Relaxed structures: CrFePtPd

Shear strain was applied to CrFePtPd between [001] and [010]. The strain is the decrease of the right angle between them, in hundredths of a radian. Indices refer to the conventional cell of the ordered crystal (Pmm2). Only the atoms relaxed in the strained cells.

CrFePtPd (Pmm2), +1.12% shear strain between [001] and [010], spin-polarized, relaxed in PBEsol (VASP):
{"group": "Pm", "cell": {"a": 3.72, "b": 2.698, "c": 5.343, "beta": 90.64}, "sites": [["Cr", "1a", 0.9997, 0, 0.0028], ["Fe", "1a", 0.0002, 0, 0.4985], ["Pd", "1b", 0.4995, 0.5, 0.7491], ["Pt", "1b", 0.5006, 0.5, 0.2496]]}

CrFePtPd (Pmm2), +2.25% shear strain between [001] and [010], spin-polarized, relaxed in PBEsol (VASP):
{"group": "Pm", "cell": {"a": 3.72, "b": 2.698, "c": 5.343, "beta": 91.29}, "sites": [["Cr", "1a", 0.9993, 0, 0.0028], ["Fe", "1a", 0.0004, 0, 0.4985], ["Pd", "1b", 0.4991, 0.5, 0.7491], ["Pt", "1b", 0.5012, 0.5, 0.2496]]}

CrFePtPd (Pmm2), +3.38% shear strain between [001] and [010], spin-polarized, relaxed in PBEsol (VASP):
{"group": "Pm", "cell": {"a": 3.721, "b": 2.698, "c": 5.343, "beta": 91.94}, "sites": [["Cr", "1a", 0.9989, 0, 0.0029], ["Fe", "1a", 0.0006, 0, 0.4985], ["Pd", "1b", 0.4986, 0.5, 0.7491], ["Pt", "1b", 0.5019, 0.5, 0.2496]]}
